Relaxed structures from a DFT study of Cr on Al's site in Al2O3 (R-3c)

They can include metastable forms and reference structures, such as a clean host or a free molecule. Learned potentials proposed many of the starting structures, and made any amorphous part.

A periodic cell (Al75CrO114, charge +1, atomic moments summing to 1.8 μB), relaxed in r2SCAN:
190
Lattice="7.1392 9.6176 4.3319 11.8987 -1.3739 -4.3319 -4.7595 10.9915 -4.3319" pbc="T T T"
O 7.892 8.157 -7.574
O 5.506 9.702 -7.58
O 8.053 11.005 -7.586
Cr 7.14 9.61 -6.719
Al 7.132 6.828 -6.252
Al 9.553 11.011 -6.26
Al 4.73 11.022 -6.25
O 8.789 4.239 -5.421
O 6.215 5.486 -5.414
O 10.974 5.501 -5.417
O 4.035 6.759 -5.417
O 8.783 6.771 -5.426
O 6.418 8.335 -5.401
O 1.658 8.357 -5.416
O 11.166 8.358 -5.417
O 3.855 9.62 -5.426
O 8.601 9.633 -5.41
O 1.658 10.881 -5.42
O 6.397 10.881 -5.405
O 11.176 10.882 -5.415
O 4.027 12.486 -5.413
O 8.786 12.469 -5.423
O 6.219 13.737 -5.417
O 10.976 13.737 -5.42
O 8.79 14.999 -5.416
Al 7.141 4.116 -4.569
Al 11.901 4.131 -4.576
Al 0.009 8.24 -4.576
Al 4.738 8.239 -4.56
Al 9.532 8.227 -4.559
Al 2.375 12.369 -4.568
Al 7.15 12.387 -4.561
Al 11.903 12.369 -4.57
Al 9.513 16.484 -4.576
Al 11.885 1.399 -4.109
Al 4.759 5.491 -4.088
Al 9.518 5.49 -4.093
Al -2.341 9.626 -4.114
Al 2.377 9.624 -4.092
Al 11.903 9.619 -4.09
Al 4.758 13.744 -4.089
Al 9.527 13.741 -4.093
Al 11.887 17.828 -4.111
Al 7.136 9.617 -4.033
O 8.075 -0.008 -3.254
O 12.626 2.858 -3.253
O 10.442 4.122 -3.253
O 3.111 5.386 -3.251
O 7.869 5.385 -3.251
O 12.628 5.385 -3.25
O 0.73 6.983 -3.25
O 5.49 6.986 -3.254
O 10.246 6.978 -3.251
O -1.458 8.25 -3.254
O 3.301 8.248 -3.252
O 8.062 8.242 -3.251
O 12.82 8.246 -3.25
O 0.729 9.509 -3.253
O 10.243 9.505 -3.256
O 3.11 11.104 -3.25
O 7.872 11.103 -3.252
O 5.686 12.363 -3.255
O 10.443 12.366 -3.25
O -1.656 13.629 -3.255
O 7.874 13.628 -3.251
O 5.49 15.224 -3.25
O 10.251 15.226 -3.253
O 15.011 15.237 -3.256
O 10.255 17.749 -3.253
O 10.247 1.252 -3.244
O 7.872 2.857 -3.249
O 5.684 4.121 -3.249
O 5.486 9.508 -3.25
O -1.653 11.112 -3.247
O 12.629 11.104 -3.25
O 0.921 12.366 -3.249
O 3.109 13.629 -3.249
O 12.63 13.63 -3.249
O 8.064 16.488 -3.25
O 12.835 16.489 -3.246
Al 4.762 2.749 -2.409
Al 9.52 2.758 -2.406
Al 14.276 2.756 -2.411
Al -2.371 6.872 -2.411
Al 2.38 6.869 -2.408
Al 7.139 6.864 -2.403
Al 11.902 6.871 -2.408
Al 0.008 10.991 -2.406
Al 4.756 10.996 -2.402
Al 9.525 10.994 -2.403
Al 14.278 10.993 -2.409
Al 2.381 15.111 -2.41
Al 7.141 15.115 -2.408
Al 11.893 15.107 -2.405
Al 9.519 19.229 -2.41
Al 4.767 0.003 -1.933
Al 2.382 4.126 -1.928
Al 7.138 4.122 -1.923
Al 11.899 4.124 -1.929
Al 0.003 8.246 -1.928
Al 4.758 8.245 -1.917
Al 9.521 8.242 -1.917
Al 14.278 8.243 -1.926
Al 2.381 12.368 -1.923
Al 7.142 12.368 -1.918
Al 11.901 12.364 -1.923
Al 16.657 12.371 -1.933
Al -0.001 16.482 -1.934
Al 4.763 16.486 -1.926
Al 9.52 16.486 -1.928
O 4.038 1.485 -1.086
O 1.455 2.747 -1.082
O 6.219 2.749 -1.082
O -0.731 4.014 -1.085
O 4.031 4.009 -1.083
O 8.791 4.013 -1.084
O 1.65 5.609 -1.085
O 6.411 5.61 -1.084
O 11.172 5.608 -1.086
O 15.931 5.603 -1.085
O 3.838 6.872 -1.085
O 8.596 6.869 -1.083
O 13.359 6.869 -1.085
O 1.651 8.134 -1.086
O 6.412 8.133 -1.085
O 11.171 8.132 -1.085
O 15.94 8.131 -1.075
O 4.031 9.732 -1.081
O 8.791 9.73 -1.084
O 13.555 9.729 -1.081
O 1.46 10.992 -1.084
O 6.218 10.992 -1.084
O 10.977 10.989 -1.085
O 15.736 11 -1.085
O 4.034 12.255 -1.084
O 8.793 12.253 -1.083
O 13.55 12.254 -1.082
O 11.17 13.85 -1.084
O 1.652 13.85 -1.082
O 6.412 13.852 -1.086
O 3.837 15.117 -1.081
O 8.598 15.114 -1.086
O 1.647 16.369 -1.087
O 6.413 16.378 -1.085
O 4.03 17.98 -1.076
O 6.225 19.237 -1.087
Al 2.398 1.383 -0.263
Al 16.645 9.637 -0.265
Al 2.375 17.833 -0.268
Al 4.759 5.497 -0.245
Al 9.521 5.497 -0.242
Al 2.38 9.618 -0.241
Al 7.141 9.618 -0.243
Al 11.901 9.617 -0.244
Al 4.762 13.741 -0.245
Al 9.519 13.74 -0.242
Al 4.765 2.752 0.238
Al 2.38 6.872 0.239
Al 7.141 6.869 0.242
Al 11.9 6.87 0.239
Al 4.76 10.992 0.243
Al 9.522 10.993 0.242
Al 14.276 10.994 0.239
Al 2.381 15.107 0.239
Al 7.142 15.114 0.239
O 5.488 4.234 1.08
O 3.302 5.497 1.081
O 8.063 5.498 1.086
O 5.49 6.76 1.083
O 10.249 6.758 1.083
O 3.11 8.357 1.084
O 7.868 8.357 1.085
O 12.632 8.355 1.082
O 5.685 9.618 1.086
O 10.442 9.618 1.082
O 3.111 10.88 1.086
O 7.869 10.878 1.085
O 12.631 10.879 1.081
O 5.491 12.477 1.082
O 10.249 12.478 1.084
O 3.304 13.742 1.081
O 8.063 13.741 1.082
O 5.49 15.005 1.081
Al 4.76 8.243 1.915
Al 9.522 8.244 1.913
Al 7.141 12.369 1.915
Al 7.142 9.618 2.404
O 6.226 8.238 3.26
O 8.795 9.511 3.254
O 6.407 11.102 3.257

A periodic cell (Al75CrO114, charge -1, atomic moments summing to 3.5 μB), relaxed in r2SCAN:
190
Lattice="7.1392 9.6176 4.3319 11.8987 -1.3739 -4.3319 -4.7595 10.9915 -4.3319" pbc="T T T"
O 7.923 7.982 -7.618
O 5.35 9.739 -7.622
O 8.202 11.196 -7.628
Cr 7.142 9.622 -6.82
Al 4.764 10.978 -6.256
Al 9.508 11.001 -6.27
Al 7.131 6.889 -6.238
O 8.794 4.225 -5.407
O 6.211 5.48 -5.412
O 10.979 5.495 -5.415
O 4.014 6.747 -5.401
O 8.798 6.749 -5.408
O 1.644 8.354 -5.414
O 11.174 8.354 -5.411
O 3.826 9.609 -5.406
O 8.641 9.628 -5.377
O 1.644 10.881 -5.41
O 11.172 10.883 -5.416
O 4.028 12.479 -5.416
O 8.796 12.491 -5.404
O 6.22 13.745 -5.41
O 10.983 13.751 -5.405
O 8.792 15.009 -5.414
O 6.354 10.911 -5.345
O 6.387 8.227 -5.249
Al 7.139 4.123 -4.573
Al 11.901 4.133 -4.572
Al -0.001 8.243 -4.57
Al 9.519 8.245 -4.567
Al 2.386 12.363 -4.572
Al 7.137 12.361 -4.565
Al 11.894 12.366 -4.574
Al 9.515 16.487 -4.569
Al 4.742 8.226 -4.542
Al 11.91 1.404 -4.095
Al 4.761 5.489 -4.086
Al 9.516 5.499 -4.092
Al -2.373 9.615 -4.091
Al 2.379 9.619 -4.091
Al 7.12 9.595 -4.133
Al 11.896 9.621 -4.094
Al 4.761 13.737 -4.092
Al 9.518 13.738 -4.091
Al 11.886 17.851 -4.092
O 12.633 2.896 -3.254
O -1.446 8.235 -3.252
O -1.643 11.107 -3.252
O 5.49 15.225 -3.251
O 8.026 0.023 -3.241
O 10.252 1.267 -3.25
O 7.869 2.864 -3.248
O 5.683 4.116 -3.247
O 10.439 4.127 -3.247
O 3.105 5.385 -3.25
O 7.865 5.387 -3.245
O 12.628 5.399 -3.25
O 0.732 6.979 -3.25
O 5.456 6.95 -3.191
O 10.252 6.979 -3.246
O 3.289 8.244 -3.239
O 8.073 8.246 -3.227
O 12.819 8.248 -3.249
O 0.73 9.508 -3.248
O 5.477 9.498 -3.22
O 10.26 9.505 -3.235
O 3.112 11.102 -3.245
O 7.859 11.098 -3.245
O 12.627 11.103 -3.249
O 0.934 12.365 -3.249
O 5.675 12.38 -3.226
O 10.438 12.362 -3.246
O 3.111 13.629 -3.248
O 7.868 13.629 -3.245
O 12.621 13.621 -3.247
O -1.573 13.669 -3.24
O 10.245 15.222 -3.245
O 15 15.171 -3.239
O 8.054 16.485 -3.249
O 12.811 16.483 -3.24
O 10.23 17.742 -3.25
Al 4.759 2.749 -2.404
Al 9.522 2.744 -2.405
Al 14.287 2.746 -2.41
Al -2.39 6.87 -2.408
Al 2.378 6.871 -2.402
Al 7.134 6.875 -2.405
Al 11.897 6.875 -2.405
Al -0.003 10.997 -2.406
Al 4.763 10.989 -2.402
Al 9.509 10.986 -2.411
Al 14.276 10.99 -2.403
Al 2.386 15.114 -2.402
Al 7.138 15.11 -2.406
Al 11.899 15.112 -2.398
Al 9.519 19.238 -2.406
Al 4.757 0.005 -1.924
Al 2.388 4.138 -1.938
Al 7.142 4.126 -1.924
Al 11.902 4.124 -1.927
Al -0.002 8.245 -1.927
Al 4.761 8.244 -1.91
Al 9.514 8.245 -1.924
Al 14.27 8.244 -1.93
Al 2.383 12.365 -1.925
Al 7.137 12.36 -1.926
Al 11.895 12.362 -1.925
Al 16.658 12.362 -1.924
Al 0.007 16.49 -1.923
Al 4.765 16.481 -1.931
Al 9.515 16.486 -1.925
O 4.037 1.495 -1.085
O 6.226 2.749 -1.081
O 1.472 2.78 -1.128
O -0.728 4.02 -1.083
O 4.042 4.023 -1.093
O 8.791 4.013 -1.083
O 1.651 5.617 -1.085
O 6.417 5.608 -1.072
O 11.171 5.608 -1.084
O 15.926 5.606 -1.081
O 3.831 6.875 -1.07
O 8.6 6.869 -1.077
O 13.353 6.87 -1.082
O 1.648 8.136 -1.083
O 6.413 8.131 -1.068
O 11.167 8.133 -1.08
O 15.911 8.131 -1.107
O 4.027 9.729 -1.072
O 8.791 9.731 -1.074
O 13.543 9.729 -1.085
O 1.46 10.993 -1.083
O 6.216 10.993 -1.072
O 10.974 10.99 -1.081
O 15.734 10.99 -1.081
O 4.03 12.252 -1.077
O 8.787 12.253 -1.083
O 13.548 12.253 -1.081
O 1.65 13.848 -1.082
O 11.164 13.844 -1.082
O 6.411 13.85 -1.081
O 3.841 15.106 -1.087
O 8.594 15.113 -1.086
O 1.655 16.373 -1.079
O 6.413 16.374 -1.083
O 4.044 17.958 -1.109
O 6.221 19.236 -1.083
Al 2.388 1.416 -0.242
Al 4.762 5.502 -0.237
Al 9.521 5.497 -0.241
Al 2.377 9.619 -0.239
Al 7.14 9.619 -0.233
Al 11.896 9.618 -0.239
Al 16.647 9.61 -0.239
Al 4.762 13.737 -0.238
Al 9.514 13.739 -0.245
Al 2.399 17.844 -0.232
Al 4.788 2.761 0.241
Al 2.382 6.872 0.243
Al 7.145 6.87 0.246
Al 11.899 6.872 0.24
Al 4.758 10.99 0.246
Al 9.518 10.995 0.241
Al 14.271 10.998 0.243
Al 2.376 15.098 0.245
Al 7.136 15.115 0.239
O 5.505 4.246 1.082
O 3.308 5.502 1.088
O 8.067 5.492 1.082
O 5.492 6.765 1.089
O 10.254 6.758 1.079
O 3.105 8.355 1.082
O 7.868 8.359 1.089
O 12.625 8.357 1.086
O 5.685 9.621 1.091
O 10.438 9.619 1.087
O 3.104 10.883 1.082
O 7.869 10.878 1.085
O 12.621 10.883 1.082
O 5.492 12.475 1.087
O 10.254 12.482 1.075
O 3.303 13.728 1.083
O 8.059 13.747 1.071
O 5.488 15 1.085
Al 9.518 8.24 1.929
Al 4.757 8.25 1.929
Al 7.15 12.37 1.924
Al 7.142 9.619 2.427
O 6.215 8.239 3.257
O 8.796 9.511 3.259
O 6.417 11.111 3.256

A periodic cell (Al75CrO114, charge -2, atomic moments summing to 4 μB), relaxed in r2SCAN:
190
Lattice="7.1392 9.6176 4.3319 11.8987 -1.3739 -4.3319 -4.7595 10.9915 -4.3319" pbc="T T T"
O 8.008 7.845 -7.616
O 5.17 9.751 -7.616
O 8.24 11.256 -7.616
Cr 7.139 9.617 -7.257
Al 7.138 6.931 -6.245
Al 4.814 10.962 -6.245
Al 9.466 10.959 -6.245
O 8.795 4.217 -5.41
O 6.213 5.491 -5.42
O 10.983 5.489 -5.421
O 8.803 6.735 -5.401
O 4.017 6.752 -5.41
O 11.182 8.345 -5.41
O 1.643 8.352 -5.421
O 3.811 9.617 -5.401
O 1.635 10.883 -5.409
O 11.176 10.878 -5.42
O 4.029 12.483 -5.42
O 8.803 12.499 -5.401
O 6.219 13.754 -5.41
O 10.988 13.751 -5.41
O 8.792 15.01 -5.421
O 6.384 8.262 -5.299
O 8.691 9.64 -5.299
O 6.343 10.949 -5.299
Al 7.139 4.133 -4.584
Al 11.901 4.131 -4.575
Al 0.008 8.237 -4.575
Al 4.76 8.242 -4.56
Al 9.52 8.244 -4.56
Al 2.39 12.36 -4.584
Al 7.138 12.365 -4.56
Al 11.889 12.359 -4.584
Al 9.509 16.483 -4.575
Al 7.139 9.617 -4.244
Al 11.894 1.399 -4.088
Al 4.762 5.5 -4.097
Al 9.517 5.497 -4.099
Al -2.355 9.608 -4.088
Al 2.382 9.618 -4.099
Al 11.893 9.617 -4.097
Al 4.762 13.734 -4.097
Al 9.518 13.737 -4.099
Al 11.878 17.844 -4.088
O 10.238 1.276 -3.256
O 7.86 2.876 -3.256
O 12.63 2.903 -3.26
O 5.68 4.122 -3.255
O 3.106 5.385 -3.255
O 12.628 5.4 -3.256
O 0.742 6.972 -3.256
O -1.421 8.219 -3.26
O 12.821 8.241 -3.255
O -1.634 11.104 -3.256
O 12.628 11.1 -3.256
O 0.94 12.363 -3.256
O 3.11 13.628 -3.256
O 12.617 13.612 -3.256
O 5.491 15.225 -3.255
O 8.047 16.48 -3.256
O 12.814 16.471 -3.256
O 10.208 17.729 -3.26
O 7.964 0.064 -3.249
O 10.436 4.126 -3.25
O 7.865 5.39 -3.25
O 5.461 6.953 -3.203
O 10.254 6.973 -3.246
O 3.292 8.242 -3.246
O 8.073 8.245 -3.232
O 0.735 9.507 -3.25
O 5.484 9.495 -3.232
O 10.286 9.496 -3.203
O 3.116 11.102 -3.25
O 7.861 11.111 -3.232
O 5.671 12.402 -3.203
O 10.437 12.359 -3.249
O 7.872 13.636 -3.246
O -1.547 13.679 -3.249
O 15 15.108 -3.249
O 10.246 15.218 -3.25
Al 9.514 2.74 -2.407
Al 14.289 2.728 -2.418
Al 4.755 2.756 -2.411
Al -2.402 6.869 -2.418
Al 2.384 6.873 -2.409
Al 7.137 6.888 -2.418
Al 11.893 6.871 -2.409
Al -0.004 10.999 -2.407
Al 4.777 10.983 -2.418
Al 9.504 10.98 -2.418
Al 14.274 10.983 -2.411
Al 2.389 15.113 -2.411
Al 7.141 15.107 -2.409
Al 11.908 15.112 -2.407
Al 9.53 19.254 -2.418
Al 4.755 0.002 -1.929
Al 2.388 4.135 -1.943
Al 7.142 4.132 -1.935
Al 11.902 4.122 -1.933
Al -0.001 8.24 -1.933
Al 4.768 8.249 -1.93
Al 9.51 8.247 -1.93
Al 14.263 8.243 -1.943
Al 2.388 12.358 -1.935
Al 7.14 12.355 -1.93
Al 11.888 12.362 -1.935
Al 16.658 12.36 -1.929
Al 0.005 16.489 -1.929
Al 4.767 16.473 -1.943
Al 9.517 16.49 -1.933
O 4.041 1.497 -1.093
O 1.472 2.777 -1.138
O 6.226 2.752 -1.09
O -0.728 4.021 -1.088
O 4.045 4.027 -1.104
O 8.789 4.014 -1.089
O 1.655 5.614 -1.091
O 6.416 5.609 -1.081
O 11.171 5.605 -1.091
O 15.919 5.602 -1.088
O 3.835 6.875 -1.08
O 8.6 6.869 -1.079
O 13.348 6.869 -1.091
O 1.649 8.132 -1.09
O 6.411 8.132 -1.069
O 11.166 8.126 -1.08
O 15.897 8.129 -1.138
O 4.029 9.726 -1.079
O 8.79 9.729 -1.069
O 13.527 9.732 -1.104
O 1.462 10.99 -1.089
O 6.217 10.99 -1.069
O 10.972 10.995 -1.081
O 15.72 10.994 -1.093
O 4.03 12.248 -1.081
O 8.789 12.256 -1.079
O 13.541 12.259 -1.09
O 1.651 13.84 -1.09
O 6.417 13.85 -1.08
O 11.167 13.847 -1.088
O 3.845 15.092 -1.104
O 8.598 15.114 -1.091
O 1.656 16.36 -1.093
O 6.415 16.368 -1.091
O 4.049 17.945 -1.138
O 6.226 19.228 -1.088
Al 2.402 1.427 -0.231
Al 4.764 5.504 -0.245
Al 9.522 5.496 -0.25
Al 2.379 9.615 -0.25
Al 7.139 9.617 -0.227
Al 11.89 9.616 -0.245
Al 16.601 9.609 -0.231
Al 4.765 13.731 -0.245
Al 9.517 13.741 -0.25
Al 2.415 17.815 -0.231
Al 4.796 2.76 0.236
Al 2.381 6.868 0.235
Al 7.142 6.871 0.239
Al 11.899 6.87 0.235
Al 4.76 10.988 0.239
Al 9.516 10.992 0.239
Al 14.249 11.016 0.236
Al 2.373 15.074 0.236
Al 7.138 15.113 0.235
O 5.512 4.248 1.072
O 3.307 5.499 1.079
O 8.066 5.489 1.069
O 5.488 6.764 1.083
O 10.256 6.755 1.068
O 3.103 8.349 1.067
O 7.866 8.354 1.088
O 12.621 8.357 1.079
O 5.682 9.619 1.088
O 10.436 9.614 1.083
O 3.101 10.879 1.069
O 7.869 10.878 1.088
O 12.602 10.892 1.072
O 5.494 12.474 1.083
O 10.251 12.483 1.069
O 3.304 13.711 1.072
O 8.06 13.747 1.068
O 5.489 14.995 1.079
Al 9.516 8.232 1.927
Al 4.752 8.252 1.927
Al 7.15 12.367 1.927
Al 7.139 9.617 2.449
O 6.213 8.222 3.253
O 8.81 9.512 3.253
O 6.395 11.116 3.253

A periodic cell (Al75CrO114, atomic moments summing to 2.7 μB), relaxed in r2SCAN:
190
Lattice="7.1392 9.6176 4.3319 11.8987 -1.3739 -4.3319 -4.7595 10.9915 -4.3319" pbc="T T T"
O 7.896 8.071 -7.6
O 5.421 9.735 -7.6
O 8.099 11.047 -7.599
Cr 7.139 9.618 -6.704
Al 7.142 6.855 -6.262
Al 4.744 10.996 -6.262
Al 9.53 11.002 -6.262
O 8.79 4.232 -5.414
O 6.216 5.491 -5.415
O 10.977 5.496 -5.416
O 4.027 6.757 -5.414
O 8.792 6.758 -5.414
O 6.407 8.322 -5.381
O 1.65 8.354 -5.416
O 11.171 8.353 -5.414
O 3.835 9.616 -5.414
O 8.627 9.632 -5.381
O 1.649 10.881 -5.414
O 6.382 10.899 -5.38
O 11.174 10.882 -5.415
O 4.026 12.481 -5.415
O 8.789 12.479 -5.413
O 6.217 13.742 -5.414
O 10.978 13.74 -5.414
O 8.788 15.003 -5.416
Al 7.139 4.121 -4.572
Al 11.899 4.126 -4.574
Al 0.002 8.241 -4.574
Al 4.747 8.24 -4.563
Al 9.528 8.235 -4.563
Al 2.378 12.366 -4.572
Al 7.142 12.378 -4.563
Al 11.899 12.366 -4.572
Al 9.515 16.486 -4.574
Al 11.895 1.386 -4.098
Al 4.759 5.495 -4.091
Al 9.517 5.493 -4.092
Al -2.368 9.614 -4.099
Al 2.377 9.62 -4.092
Al 7.139 9.618 -4.065
Al 11.899 9.618 -4.091
Al 4.758 13.74 -4.091
Al 9.521 13.74 -4.092
Al 11.889 17.852 -4.099
O 12.628 2.868 -3.252
O 12.627 5.387 -3.25
O 0.731 6.98 -3.251
O -1.452 8.239 -3.252
O 8.058 16.486 -3.25
O 10.24 17.747 -3.252
O 8.044 0.01 -3.247
O 10.247 1.263 -3.247
O 7.867 2.861 -3.25
O 5.681 4.122 -3.249
O 10.44 4.123 -3.25
O 3.109 5.386 -3.25
O 7.867 5.385 -3.249
O 5.484 6.978 -3.243
O 10.247 6.979 -3.248
O 3.299 8.245 -3.248
O 8.063 8.243 -3.241
O 12.819 8.244 -3.249
O 0.729 9.507 -3.25
O 5.486 9.505 -3.241
O 10.252 9.504 -3.242
O -1.651 11.103 -3.247
O 3.109 11.103 -3.249
O 7.868 11.106 -3.241
O 12.627 11.103 -3.249
O 0.923 12.366 -3.249
O 5.681 12.371 -3.242
O 10.44 12.365 -3.249
O -1.635 13.638 -3.247
O 3.108 13.628 -3.249
O 7.87 13.629 -3.248
O 12.626 13.627 -3.25
O 5.489 15.224 -3.25
O 10.247 15.224 -3.25
O 15.007 15.206 -3.247
O 12.82 16.487 -3.247
Al 4.759 2.75 -2.407
Al 9.518 2.749 -2.407
Al 14.279 2.751 -2.409
Al -2.378 6.867 -2.409
Al 2.379 6.87 -2.407
Al 7.137 6.868 -2.403
Al 11.898 6.87 -2.407
Al 0.001 10.992 -2.407
Al 4.758 10.994 -2.403
Al 9.521 10.991 -2.403
Al 14.277 10.99 -2.407
Al 2.381 15.113 -2.407
Al 7.139 15.114 -2.407
Al 11.898 15.112 -2.407
Al 9.515 19.234 -2.409
Al 4.759 0.001 -1.926
Al 2.381 4.125 -1.929
Al 7.139 4.122 -1.925
Al 11.898 4.124 -1.928
Al 0.001 8.243 -1.928
Al 4.758 8.244 -1.92
Al 9.519 8.243 -1.92
Al 14.274 8.244 -1.929
Al 2.379 12.365 -1.925
Al 7.139 12.366 -1.92
Al 11.898 12.366 -1.925
Al 16.657 12.365 -1.926
Al 0 16.487 -1.926
Al 4.761 16.485 -1.929
Al 9.517 16.486 -1.928
O 4.032 1.487 -1.084
O 6.217 2.749 -1.083
O 1.461 2.755 -1.094
O -0.73 4.014 -1.084
O 4.032 4.013 -1.085
O 8.789 4.011 -1.084
O 1.651 5.609 -1.085
O 6.41 5.607 -1.082
O 11.168 5.607 -1.085
O 15.926 5.605 -1.084
O 3.837 6.87 -1.082
O 8.597 6.869 -1.081
O 13.354 6.869 -1.085
O 1.651 8.133 -1.085
O 6.41 8.133 -1.081
O 11.169 8.132 -1.082
O 15.921 8.131 -1.094
O 4.029 9.73 -1.081
O 8.789 9.729 -1.08
O 13.546 9.729 -1.085
O 1.458 10.991 -1.084
O 6.217 10.991 -1.081
O 10.976 10.992 -1.082
O 15.733 10.993 -1.084
O 4.03 12.254 -1.082
O 8.79 12.255 -1.081
O 13.548 12.254 -1.083
O 1.651 13.85 -1.083
O 6.411 13.851 -1.082
O 11.169 13.85 -1.083
O 3.838 15.111 -1.085
O 8.597 15.113 -1.085
O 1.651 16.373 -1.084
O 6.411 16.375 -1.085
O 4.035 17.966 -1.094
O 6.22 19.234 -1.084
Al 2.383 1.382 -0.246
Al 4.759 5.497 -0.241
Al 9.519 5.495 -0.241
Al 2.379 9.618 -0.241
Al 7.139 9.618 -0.236
Al 11.897 9.617 -0.241
Al 16.649 9.617 -0.246
Al 4.76 13.739 -0.241
Al 9.519 13.74 -0.241
Al 2.384 17.854 -0.246
Al 4.765 2.751 0.24
Al 2.379 6.871 0.239
Al 7.139 6.869 0.242
Al 11.897 6.869 0.239
Al 4.758 10.991 0.242
Al 9.519 10.992 0.242
Al 14.272 10.995 0.24
Al 2.379 15.107 0.24
Al 7.14 15.113 0.239
O 5.491 4.236 1.082
O 3.302 5.498 1.082
O 8.061 5.494 1.081
O 5.488 6.76 1.083
O 10.249 6.757 1.079
O 3.107 8.354 1.079
O 7.867 8.355 1.084
O 12.625 8.354 1.082
O 5.681 9.618 1.084
O 10.439 9.617 1.083
O 3.106 10.881 1.081
O 7.868 10.88 1.084
O 12.623 10.882 1.082
O 5.489 12.476 1.083
O 10.249 12.478 1.081
O 3.302 13.735 1.082
O 8.061 13.741 1.079
O 5.49 15 1.082
Al 4.757 8.245 1.923
Al 9.518 8.241 1.923
Al 7.141 12.367 1.923
Al 7.139 9.618 2.412
O 6.216 8.243 3.252
O 8.791 9.506 3.252
O 6.41 11.104 3.252
